Relaxed structures: MgPtSb

One point defect at a time was put into MgPtSb: Mg vacancy; Pt vacancy; Sb-on-Pt antisite. The perfect cell has 24 atoms. Its lattice was held, and the atoms relaxed.

A neutral Mg vacancy in MgPtSb (F-43m), 24-atom cell, relaxed in PBE (VASP):
{"group": "F-43m", "cell": {"a": 12.698}, "sites": [["Mg", "4c", 0.25, 0.25, 0.25], ["Mg", "24f", 0, 0, 0.2485], ["Pt", "16e", 0.1225, 0.1225, 0.6225], ["Pt", "16e", 0.1255, 0.1255, 0.1255], ["Sb", "4a", 0, 0, 0], ["Sb", "4b", 0, 0, 0.5], ["Sb", "24g", 0.0042, 0.25, 0.75]]}

A neutral Pt vacancy in MgPtSb (F-43m), 24-atom cell, relaxed in PBE (VASP):
{"group": "F-43m", "cell": {"a": 12.698}, "sites": [["Mg", "16e", 0.1244, 0.1244, 0.3756], ["Mg", "16e", 0.1282, 0.1282, 0.8718], ["Pt", "4c", 0.25, 0.25, 0.25], ["Pt", "24f", 0, 0, 0.2494], ["Sb", "16e", 0.1241, 0.1241, 0.1241], ["Sb", "16e", 0.1243, 0.1243, 0.6243]]}

A neutral Sb-on-Pt antisite in MgPtSb (F-43m), 24-atom cell, relaxed in PBE (VASP):
{"group": "F-43m", "cell": {"a": 12.698}, "sites": [["Mg", "16e", 0.1145, 0.1145, 0.8855], ["Mg", "16e", 0.1284, 0.1284, 0.3716], ["Pt", "4c", 0.25, 0.25, 0.25], ["Pt", "24f", 0, 0, 0.2497], ["Sb", "4d", 0.25, 0.25, 0.75], ["Sb", "16e", 0.1147, 0.1147, 0.6147], ["Sb", "16e", 0.1263, 0.1263, 0.1263]]}
